Relaxed structures: BaLa3

Films of BaLa3 were cut with (10-10) or (11-20) faces. Each has the bulk's composition, and bare surfaces. The in-plane lattice was held at the bulk's, and all atoms relaxed.

BaLa3 (R-3m), relaxed in PBEsol (our DFT code):
{"group": "R-3m", "cell": {"a": 3.725, "c": 37.276}, "sites": [["Ba", "3a", 0, 0, 0], ["La", "3b", 0, 0, 0.5], ["La", "6c", 0, 0, 0.244]]}

BaLa3 (R-3m), relaxed in AM05 (SIESTA):
{"group": "R-3m", "cell": {"a": 3.763, "c": 37.658}, "sites": [["Ba", "3a", 0, 0, 0], ["La", "3b", 0, 0, 0.5], ["La", "6c", 0, 0, 0.2443]]}

The (10-10) surface of BaLa3 (R-3m), 10.8 Å film, relaxed in r2SCAN (our DFT code):
40
Lattice="3.8474 0 0 0 38.7648 0 0 0 22.692" pbc="T T F"
Ba 1.924 13.69 5.854
La 0 7.778 6.289
La 1.924 4.621 6.478
La 1.924 31.887 6.851
La 1.924 20.844 7.291
Ba 0 25.387 7.269
La 0 34.876 7.353
Ba 1.924 0.095 7.506
La 1.924 10.336 8.237
La 0 17.39 8.225
La 1.924 29.041 9.154
La 1.924 6.673 9.323
La 0 3.523 9.363
Ba 0 13.623 9.597
La 0 22.592 9.824
La 0 32.048 9.802
La 1.924 35.18 10.307
La 1.924 19.613 10.436
La 0 9.39 10.959
Ba 1.924 25.797 11.278
Ba 0 0.046 11.414
La 1.924 16.453 11.733
La 0 6.23 12.256
La 0 29.428 12.385
La 1.924 3.251 12.868
La 1.924 32.56 12.89
Ba 1.924 12.22 13.095
La 1.924 22.32 13.329
La 0 19.17 13.369
La 0 35.567 13.538
La 1.924 8.453 14.468
La 0 15.507 14.455
Ba 0 25.748 15.186
La 1.924 29.732 15.339
Ba 1.924 0.456 15.423
La 0 4.999 15.401
La 0 32.721 15.841
La 0 21.222 16.215
La 1.924 18.066 16.403
Ba 0 12.153 16.838

The (10-10) surface of BaLa3 (R-3m), 10.8 Å film, relaxed in PBEsol (our DFT code):
40
Lattice="3.7251 0 0 0 37.2745 0 0 0 22.692" pbc="T T F"
Ba 1.863 13.752 6.086
La 0 7.329 6.257
La 1.863 4.281 6.506
La 1.863 30.542 6.922
La 0 33.49 7.418
La 1.863 20.032 7.516
Ba 0 24.434 7.495
Ba 1.863 0.016 7.609
La 1.863 9.946 8.01
La 0 16.732 8.541
La 1.863 6.452 9.25
La 0 3.39 9.323
La 1.863 27.936 9.268
Ba 0 13.024 9.622
La 0 30.874 9.851
La 0 21.712 10.037
La 1.863 33.897 10.325
La 1.863 18.829 10.634
La 0 9.154 10.81
Ba 1.863 24.798 11.317
Ba 0 0.052 11.375
La 1.863 15.696 11.882
La 0 6.021 12.058
La 0 28.228 12.367
La 1.863 3.138 12.655
La 1.863 31.25 12.841
Ba 1.863 11.826 13.07
La 0 18.398 13.442
La 1.863 21.46 13.369
La 0 34.188 13.424
La 1.863 8.118 14.151
La 0 14.904 14.682
Ba 0 24.834 15.083
Ba 1.863 0.415 15.197
La 0 4.817 15.176
La 1.863 28.634 15.274
La 0 31.582 15.77
La 0 20.569 16.186
La 1.863 17.521 16.435
Ba 0 11.097 16.606

The (10-10) surface of BaLa3 (R-3m), 10.8 Å film, relaxed in AM05 (SIESTA):
40
Lattice="3.7628 0 0 0 37.6584 0 0 0 22.692" pbc="T T F"
La 0 7.325 6.155
Ba 1.881 13.881 6.156
La 1.881 4.243 6.428
La 1.881 31.183 6.876
La 1.881 20.352 7.514
Ba 0 24.408 7.494
La 0 34.115 7.479
Ba 1.881 0.147 7.752
La 1.881 10.046 7.854
La 0 16.868 8.491
La 1.881 28.262 9.025
La 1.881 6.572 9.152
La 0 3.424 9.338
Ba 0 13.111 9.612
La 0 31.22 9.84
La 0 21.899 10.155
La 1.881 34.286 10.447
La 1.881 18.982 10.632
La 0 9.294 10.847
Ba 1.881 25.109 11.212
Ba 0 -0.003 11.481
La 1.881 15.811 11.845
La 0 6.124 12.06
La 0 28.478 12.245
La 1.881 3.207 12.537
La 1.881 31.544 12.852
Ba 1.881 11.994 13.08
La 1.881 21.682 13.354
La 0 18.533 13.54
La 0 34.502 13.667
La 1.881 8.238 14.201
La 0 15.06 14.838
Ba 0 24.958 14.94
Ba 1.881 0.698 15.198
La 0 4.753 15.178
La 1.881 28.649 15.213
La 0 31.581 15.816
La 0 20.862 16.264
Ba 0 11.225 16.536
La 1.881 17.781 16.537

The (11-20) surface of BaLa3 (R-3m), 11.2 Å film, relaxed in r2SCAN (our DFT code):
24
Lattice="13.1111 0.0188 0 -1.1384 6.5659 0 0 0 22.3262" pbc="T T F"
Ba -0.569 3.283 5.416
La 6.556 0.009 6.563
La 3.338 1.652 6.821
La 8.635 4.932 6.821
Ba 0 0 7.898
La 9.255 1.729 8.398
La 5.986 3.292 8.444
La 2.717 4.856 8.398
Ba -0.569 3.283 9.934
La 6.556 0.009 10.16
La 3.179 1.583 10.192
La 8.794 5.002 10.192
La 9.363 1.719 12.134
La 2.609 4.866 12.134
La 5.986 3.292 12.166
Ba 0 0 12.392
La 6.556 0.009 13.883
La 3.287 1.573 13.928
La 8.686 5.012 13.928
Ba -0.569 3.283 14.428
La 9.204 1.649 15.505
La 2.769 4.935 15.505
La 5.986 3.292 15.763
Ba 0 0 16.91

The (11-20) surface of BaLa3 (R-3m), 11.2 Å film, relaxed in PBEsol (our DFT code):
24
Lattice="12.6096 0.0034 0 -1.1022 6.3573 0 0 0 22.3262" pbc="T T F"
Ba -0.551 3.179 5.703
La 6.305 0.002 6.749
La 3.205 1.612 6.881
La 8.303 4.749 6.881
Ba 0 0 8.101
La 8.947 1.625 8.465
La 5.754 3.18 8.519
La 2.56 4.736 8.465
Ba -0.551 3.179 10.019
La 6.305 0.002 10.248
La 3.037 1.563 10.275
La 8.47 4.798 10.275
La 9.021 1.619 12.051
La 5.754 3.18 12.078
La 2.486 4.742 12.051
Ba 0 0 12.308
La 6.305 0.002 13.807
La 3.111 1.557 13.861
La 8.396 4.804 13.861
Ba -0.551 3.179 14.225
La 8.854 1.57 15.445
La 2.653 4.79 15.445
La 5.754 3.18 15.577
Ba 0 0 16.624

The (11-20) surface of BaLa3 (R-3m), 11.2 Å film, relaxed in AM05 (SIESTA):
24
Lattice="12.7394 0.0039 0 -1.1134 6.4215 0 0 0 22.3262" pbc="T T F"
Ba -0.557 3.211 5.825
La 6.37 0.002 6.616
La 3.227 1.58 6.786
La 8.4 4.846 6.786
Ba 0 0 8.145
La 9.069 1.668 8.405
La 2.557 4.758 8.405
La 5.813 3.213 8.545
Ba -0.557 3.211 10.032
La 6.37 0.002 10.179
La 3.069 1.558 10.289
La 8.557 4.867 10.289
La 9.113 1.657 12.037
La 2.513 4.769 12.037
La 5.813 3.213 12.147
Ba 0 0 12.294
La 6.37 0.002 13.782
La 3.113 1.547 13.921
La 8.513 4.878 13.921
Ba -0.557 3.211 14.181
La 8.956 1.635 15.54
La 2.67 4.791 15.54
La 5.813 3.213 15.711
Ba 0 0 16.502
